Relaxed structures: Y6Ir3CoNi2Zn3

A uniaxial stress strained Y6Ir3CoNi2Zn3 along [001]. Positive strain is tensile. Indices refer to the conventional cell of the ordered crystal (Imm2). The atoms and the rest of the lattice relaxed, so that the only stress is the imposed one.

Y6Ir3CoNi2Zn3 (Imm2), -0.75% uniaxial strain along [001], relaxed in r2SCAN (VASP):
{"group": "Imm2", "cell": {"a": 8.267, "b": 12.514, "c": 5.544}, "sites": [["Co", "2b", 0, 0.5, 0.7318], ["Ir", "2b", 0, 0.5, 0.2962], ["Ir", "4d", 0, 0.1683, 0.2806], ["Ni", "4d", 0, 0.1672, 0.7412], ["Y", "4c", 0.2058, 0, 0.4934], ["Y", "8e", 0.2038, 0.3326, 0.4968], ["Zn", "2a", 0, 0, 0.9932], ["Zn", "4d", 0, 0.3365, 0.9907]]}

Y6Ir3CoNi2Zn3 (Imm2), -0.75% uniaxial strain along [001], relaxed in PBEsol (VASP):
{"group": "Imm2", "cell": {"a": 8.195, "b": 12.427, "c": 5.475}, "sites": [["Co", "2b", 0, 0.5, 0.7342], ["Ir", "2b", 0, 0.5, 0.2929], ["Ir", "4d", 0, 0.1682, 0.2804], ["Ni", "4d", 0, 0.1672, 0.7417], ["Y", "4c", 0.2058, 0, 0.4934], ["Y", "8e", 0.2038, 0.3329, 0.497], ["Zn", "2a", 0, 0, 0.9928], ["Zn", "4d", 0, 0.336, 0.9907]]}

Y6Ir3CoNi2Zn3 (Imm2), -1.5% uniaxial strain along [001], relaxed in r2SCAN (VASP):
{"group": "Imm2", "cell": {"a": 8.277, "b": 12.563, "c": 5.502}, "sites": [["Co", "2b", 0, 0.5, 0.7325], ["Ir", "2b", 0, 0.5, 0.2966], ["Ir", "4d", 0, 0.1683, 0.2809], ["Ni", "4d", 0, 0.1673, 0.742], ["Y", "4c", 0.2058, 0, 0.493], ["Y", "8e", 0.2038, 0.3326, 0.4961], ["Zn", "2a", 0, 0, 0.9933], ["Zn", "4d", 0, 0.3365, 0.9908]]}

Y6Ir3CoNi2Zn3 (Imm2), -1.5% uniaxial strain along [001], relaxed in PBEsol (VASP):
{"group": "Imm2", "cell": {"a": 8.205, "b": 12.475, "c": 5.433}, "sites": [["Co", "2b", 0, 0.5, 0.7351], ["Ir", "2b", 0, 0.5, 0.2931], ["Ir", "4d", 0, 0.1682, 0.2803], ["Ni", "4d", 0, 0.1673, 0.7427], ["Y", "4c", 0.2057, 0, 0.4929], ["Y", "8e", 0.2037, 0.3329, 0.4964], ["Zn", "2a", 0, 0, 0.9928], ["Zn", "4d", 0, 0.336, 0.9908]]}

Y6Ir3CoNi2Zn3 (Imm2), -2.25% uniaxial strain along [001], relaxed in r2SCAN (VASP):
{"group": "Imm2", "cell": {"a": 8.287, "b": 12.611, "c": 5.46}, "sites": [["Co", "2b", 0, 0.5, 0.7334], ["Ir", "2b", 0, 0.5, 0.2968], ["Ir", "4d", 0, 0.1683, 0.2812], ["Ni", "4d", 0, 0.1672, 0.7428], ["Y", "4c", 0.2059, 0, 0.4925], ["Y", "8e", 0.2038, 0.3326, 0.4955], ["Zn", "2a", 0, 0, 0.9932], ["Zn", "4d", 0, 0.3364, 0.9907]]}

Y6Ir3CoNi2Zn3 (Imm2), -2.25% uniaxial strain along [001], relaxed in PBEsol (VASP):
{"group": "Imm2", "cell": {"a": 8.215, "b": 12.524, "c": 5.392}, "sites": [["Co", "2b", 0, 0.5, 0.7361], ["Ir", "2b", 0, 0.5, 0.2933], ["Ir", "4d", 0, 0.1682, 0.2802], ["Ni", "4d", 0, 0.1673, 0.7438], ["Y", "4c", 0.2056, 0, 0.4925], ["Y", "8e", 0.2036, 0.3328, 0.4959], ["Zn", "2a", 0, 0, 0.9927], ["Zn", "4d", 0, 0.336, 0.9908]]}

Y6Ir3CoNi2Zn3 (Imm2), -2.25% uniaxial strain along [001], other dimensions held, relaxed in r2SCAN (VASP):
{"group": "Imm2", "cell": {"a": 8.259, "b": 12.466, "c": 5.46}, "sites": [["Co", "2b", 0, 0.5, 0.7338], ["Ir", "2b", 0, 0.5, 0.2954], ["Ir", "4d", 0, 0.1682, 0.2807], ["Ni", "4d", 0, 0.1672, 0.7429], ["Y", "4c", 0.2057, 0, 0.4931], ["Y", "8e", 0.2038, 0.3326, 0.4962], ["Zn", "2a", 0, 0, 0.9926], ["Zn", "4d", 0, 0.3364, 0.9901]]}

Y6Ir3CoNi2Zn3 (Imm2), -2.25% uniaxial strain along [001], other dimensions held, relaxed in PBEsol (VASP):
{"group": "Imm2", "cell": {"a": 8.187, "b": 12.377, "c": 5.392}, "sites": [["Co", "2b", 0, 0.5, 0.7362], ["Ir", "2b", 0, 0.5, 0.2923], ["Ir", "4d", 0, 0.1681, 0.2803], ["Ni", "4d", 0, 0.1672, 0.7435], ["Y", "4c", 0.2057, 0, 0.4931], ["Y", "8e", 0.2037, 0.3329, 0.4965], ["Zn", "2a", 0, 0, 0.9919], ["Zn", "4d", 0, 0.3359, 0.9901]]}
